Relaxed structures: ZrPtP2Br2

In ZrPtP2Br2, every P atom was replaced by As, Sb or Bi. Each began in the structure of ZrPtP2Br2, and the atoms and the lattice relaxed within its symmetry.

ZrPtAs2Br2 (Pm), held on the lattice of ZrPtP2Br2, relaxed in rVV10:
{"group": "Pm", "cell": {"a": 6.039, "b": 3.689, "c": 6.262, "beta": 93.04}, "sites": [["As", "1a", 0.6471, 0, 0.2576], ["As", "1b", 0.1544, 0.5, 0.2895], ["Br", "1a", 0.35, 0, 0.7202], ["Br", "1b", 0.8405, 0.5, 0.7001], ["Pt", "1b", 0.4758, 0.5, 0.0374], ["Zr", "1a", 0.0322, 0, 0.9952]]}
